Relaxed structures: AuGe2

Films of AuGe2 with (311) faces were cut to different thicknesses. Each has the bulk's composition, and bare surfaces. The in-plane lattice was held at the bulk's, and all atoms relaxed.

The (311) surface of AuGe2 (Fm-3m), 3.7 Å film, relaxed in PBEsol (GPAW):
6
Lattice="4.3901 0 0 -2.1951 7.2802 0 0 0 15.8036" pbc="T T F"
Ge 0 0.716 6.531
Ge 0 6.852 7.085
Au 0 3.062 7.202
Au 2.195 1.57 8.601
Ge 0 5.061 8.719
Ge 2.195 3.917 9.273

The (311) surface of AuGe2 (Fm-3m), 3.7 Å film, relaxed in LDA (SIESTA):
6
Lattice="4.3755 0 0 -2.1878 7.256 0 0 0 15.8036" pbc="T T F"
Ge 0 0.55 6.333
Ge 0 6.918 7.183
Au 0 2.831 7.289
Au 2.188 1.787 8.514
Ge 0 4.956 8.621
Ge 2.188 4.068 9.471

The (311) surface of AuGe2 (Fm-3m), 5.6 Å film, relaxed in PBEsol (GPAW):
9
Lattice="4.3901 0 0 -2.1951 7.2802 0 0 0 17.6727" pbc="T T F"
Ge 0 6.536 6.587
Ge 0 0.711 6.954
Au 0 3.221 7.442
Ge 2.195 3.25 8.708
Au 2.195 0.662 8.836
Ge 0 5.354 8.965
Au 2.195 5.382 10.231
Ge 0 0.613 10.718
Ge 2.195 2.068 11.085

The (311) surface of AuGe2 (Fm-3m), 5.6 Å film, relaxed in LDA (SIESTA):
9
Lattice="4.3755 0 0 -2.1878 7.256 0 0 0 17.6727" pbc="T T F"
Ge 0 6.379 6.588
Ge 0 0.487 6.961
Au 0 2.88 7.643
Au 2.188 0.66 8.836
Ge 2.188 3.349 8.82
Ge 0 5.226 8.853
Au 2.188 5.695 10.029
Ge 0 0.833 10.712
Ge 2.188 2.196 11.085

The (311) surface of AuGe2 (Fm-3m), 7.5 Å film, relaxed in PBEsol (GPAW):
12
Lattice="4.3901 0 0 -2.1951 7.2802 0 0 0 19.5418" pbc="T T F"
Ge 0 6.459 6.744
Ge 0 0.792 7.115
Au 0 3.472 7.247
Ge 2.195 3.11 8.37
Au 2.195 0.606 9.014
Ge 0 5.251 9.211
Ge 0 0.044 10.33
Au 2.195 4.688 10.528
Ge 2.195 2.185 11.172
Au 0 1.823 12.295
Ge 0 4.503 12.426
Ge 2.195 6.116 12.798

The (311) surface of AuGe2 (Fm-3m), 7.5 Å film, relaxed in LDA (SIESTA):
12
Lattice="4.3755 0 0 -2.1878 7.256 0 0 0 19.5418" pbc="T T F"
Ge 0 6.387 6.74
Ge 0 0.729 7.082
Au 0 3.394 7.268
Ge 2.188 3.079 8.405
Au 2.188 0.577 9.005
Ge 0 5.21 9.21
Ge 0 0.067 10.332
Au 2.188 4.7 10.537
Ge 2.188 2.198 11.137
Au 0 1.883 12.274
Ge 0 4.548 12.459
Ge 2.188 6.146 12.801

The (311) surface of AuGe2 (Fm-3m), 9.3 Å film, relaxed in PBEsol (GPAW):
15
Lattice="4.3901 0 0 -2.1951 7.2802 0 0 0 21.4109" pbc="T T F"
Ge 0 6.254 6.735
Ge 0 0.519 7.011
Au 0 3.057 7.324
Ge 2.195 3.02 8.503
Au 2.195 0.395 8.972
Ge 0 4.98 9.155
Ge 2.195 7.27 10.307
Au 2.195 4.633 10.705
Ge 2.195 1.995 11.104
Ge 0 4.286 12.255
Au 0 1.591 12.439
Ge 2.195 6.246 12.908
Au 0 6.208 14.087
Ge 2.195 1.466 14.4
Ge 0 3.012 14.676

The (311) surface of AuGe2 (Fm-3m), 9.3 Å film, relaxed in LDA (SIESTA):
15
Lattice="4.3755 0 0 -2.1878 7.256 0 0 0 21.4109" pbc="T T F"
Ge 0 6.112 6.761
Ge 0 0.371 7.018
Au 0 2.879 7.37
Ge 2.188 2.965 8.538
Au 2.188 0.334 8.987
Ge 0 4.878 9.147
Ge 2.188 7.251 10.316
Au 2.188 4.617 10.705
Ge 2.188 1.984 11.095
Ge 0 4.357 12.264
Au 0 1.645 12.424
Ge 2.188 6.27 12.873
Au 0 6.356 14.041
Ge 2.188 1.608 14.393
Ge 0 3.123 14.65
